Relaxed structures: AgBiSe2

In AgBiSe2, a fraction x of the Se atoms was replaced by S. Every composition used one cell of 16 atoms with 8 of these sites, and the atoms and the lattice relaxed.

AgBiSeS (P2/m), relaxed in PBEsol:
{"group": "P2/m", "cell": {"a": 6.733, "b": 4.063, "c": 7.038, "beta": 110.23}, "sites": [["Ag", "1a", 0, 0, 0], ["Ag", "1f", 0, 0.5, 0.5], ["Bi", "1e", 0.5, 0.5, 0], ["Bi", "1g", 0.5, 0, 0.5], ["S", "2m", 0.2457, 0, 0.7471], ["Se", "2n", 0.2218, 0.5, 0.2433]]}
